Relaxed structures: Pm2O3

One point defect at a time was put into Pm2O3: O vacancy (6-fold site); O vacancy (4-fold site); Pm interstitial. The perfect cell has 30 atoms. Its lattice was held, and the atoms relaxed.

Pm2O3 (P-3m1), relaxed in r2SCAN (VASP):
{"group": "P-3m1", "cell": {"a": 3.806, "c": 5.975}, "sites": [["O", "1a", 0, 0, 0], ["O", "2d", "1/3", "2/3", 0.6456], ["Pm", "2d", "1/3", "2/3", 0.248]]}

A neutral O vacancy (6-fold site) in Pm2O3 (P-3m1), 30-atom cell, relaxed in r2SCAN (VASP):
{"group": "P-31m", "cell": {"a": 6.592, "c": 11.95}, "sites": [["O", "1b", 0, 0, 0.5], ["O", "2c", "1/3", "2/3", 0], ["O", "2d", "1/3", "2/3", 0.5], ["O", "6k", 0, 0.3265, 0.8212], ["O", "6k", 0, 0.3364, 0.3251], ["Pm", "6k", 0, 0.3319, 0.6224], ["Pm", "6k", 0, 0.3412, 0.1268]]}

A neutral O vacancy (6-fold site) in Pm2O3 (P-3m1), 30-atom cell, relaxed in PBEsol (VASP):
{"group": "P-31m", "cell": {"a": 6.556, "c": 11.816}, "sites": [["O", "1b", 0, 0, 0.5], ["O", "2c", "1/3", "2/3", 0], ["O", "2d", "1/3", "2/3", 0.5], ["O", "6k", 0, 0.326, 0.8214], ["O", "6k", 0, 0.3366, 0.3251], ["Pm", "6k", 0, 0.3317, 0.6222], ["Pm", "6k", 0, 0.3416, 0.1265]]}

A neutral O vacancy (4-fold site) in Pm2O3 (P-3m1), 30-atom cell, relaxed in r2SCAN (VASP):
{"group": "P31m", "cell": {"a": 6.592, "c": 11.95}, "sites": [["O", "1a", 0, 0, 0.8244], ["O", "2b", "1/3", "2/3", 0.3226], ["O", "2b", "1/3", "2/3", 0.822], ["O", "3c", 0, 0.3272, 0.1799], ["O", "3c", 0, 0.3334, 0.6771], ["O", "3c", 0, 0.6587, 0.0013], ["O", "3c", 0, 0.6685, 0.4999], ["Pm", "1a", 0, 0, 0.1187], ["Pm", "1a", 0, 0, 0.6225], ["Pm", "2b", "1/3", "2/3", 0.125], ["Pm", "2b", "1/3", "2/3", 0.6232], ["Pm", "3c", 0, 0.3338, 0.3752], ["Pm", "3c", 0, 0.3346, 0.8752]]}

A neutral O vacancy (4-fold site) in Pm2O3 (P-3m1), 30-atom cell, relaxed in PBEsol (VASP):
{"group": "P31m", "cell": {"a": 6.556, "c": 11.816}, "sites": [["O", "1a", 0, 0, 0.1761], ["O", "2b", "1/3", "2/3", 0.1781], ["O", "2b", "1/3", "2/3", 0.6776], ["O", "3c", 0, 0.334, 0.5002], ["O", "3c", 0, 0.342, 0.9985], ["O", "3c", 0, 0.6671, 0.323], ["O", "3c", 0, 0.6737, 0.8195], ["Pm", "1a", 0, 0, 0.378], ["Pm", "1a", 0, 0, 0.8824], ["Pm", "2b", "1/3", "2/3", 0.3771], ["Pm", "2b", "1/3", "2/3", 0.8751], ["Pm", "3c", 0, 0.6652, 0.6243], ["Pm", "3c", 0, 0.6655, 0.1246]]}

A neutral Pm interstitial in Pm2O3 (P-3m1), 30-atom cell, spin-polarized, relaxed in r2SCAN (VASP):
{"group": "P-31m", "cell": {"a": 6.592, "c": 11.95}, "sites": [["O", "2e", 0, 0, 0.256], ["O", "4h", "1/3", "2/3", 0.2559], ["O", "6k", 0, 0.3232, 0.0769], ["O", "6k", 0, 0.3346, 0.5726], ["Pm", "1a", 0, 0, 0], ["Pm", "6k", 0, 0.3292, 0.3759], ["Pm", "6k", 0, 0.3651, 0.8592]]}

A neutral Pm interstitial in Pm2O3 (P-3m1), 30-atom cell, spin-polarized, relaxed in PBEsol (VASP):
{"group": "P-31m", "cell": {"a": 6.556, "c": 11.816}, "sites": [["O", "2e", 0, 0, 0.2455], ["O", "4h", "1/3", "2/3", 0.2444], ["O", "6k", 0, 0.3225, 0.5761], ["O", "6k", 0, 0.3347, 0.0728], ["Pm", "1b", 0, 0, 0.5], ["Pm", "6k", 0, 0.3292, 0.8754], ["Pm", "6k", 0, 0.3657, 0.3593]]}
